Crystal record: EuCu2Ga2 (P4/nmm)

This crystal was built from SrCu2Ga2 (P4/nmm) by replacing Sr by Eu.

We optimised the atoms and lattice with plane-wave PBEsol in our DFT code, keeping the symmetry. For comparison we relaxed it with the hybrid HSE06 (our DFT code).

Computing times, on virtual CPUs of a shared AMD EPYC server
Method | k-points | One run
PBEsol (our DFT code) | 7×7×3 | 58 s on 1 CPU
r2SCAN (our DFT code) | 7×7×3 | 50 s on 1 CPU
HSE06 (our DFT code) | 7×7×3 | 53 s on 12 CPUs
HSE12 (our DFT code) | 7×7×3 | 98 s on 12 CPUs
One run is the wall time to compute the 10-atom cell from scratch, at fixed geometry with those k-points, plus any analysis of its bands, orbitals and charges, which differs between methods.

PBEsol: This metal's shear constants change too much with the k-mesh or smearing to give. PBEsol: Without U the 4f levels lie too near the Fermi level. HSE06: An open 4f shell can settle in one of several states, which need not be the lowest. HSE06 tends to make a metal's bands too wide and its moments too large, so a GGA is often nearer to measurement. Bulk EuCu2Ga2 was computed with parallel spins. At its relaxed geometry under PBEsol, the lower of two antiparallel starts ends within 15 meV per magnetic atom, so the true order is left open.

The crystal is tetragonal (P4/nmm). Its primitive cell in JSON:
{"lattice_angstrom": [[4.1587, 0.0, 0.0], [0.0, 4.1587, 0.0], [0.0, 0.0, 10.031]], "species": ["Cu", "Cu", "Cu", "Cu", "Ga", "Ga", "Ga", "Ga", "Eu", "Eu"], "fractional": [[0.0, 0.0, 0.0], [0.5, 0.5, 0.0], [0.5, 0.0, 0.6324], [0.0, 0.5, 0.3676], [0.0, 0.0, 0.5], [0.5, 0.5, 0.5], [0.5, 0.0, 0.8731], [0.0, 0.5, 0.1269], [0.5, 0.0, 0.2479], [0.0, 0.5, 0.7521]]}

Formation energy (eV/atom): PBEsol gives −0.387, HSE06 gives −0.317
Spin moment per atom (μB): PBEsol gives 1.38, HSE06 gives 1.44
Volume per atom (Å³): PBEsol gives 17.35, HSE06 gives 18.88
Bulk modulus (GPa): PBEsol gives 85, HSE06 gives 64

It has no band gap in PBEsol, and the states at the Fermi level are mainly Eu f. It has none in HSE06 or HSE12 either. r2SCAN-L in the program VASP has no result, as it failed a test of convergence.

At 0 K, PBEsol finds no imaginary vibration at the zone centre.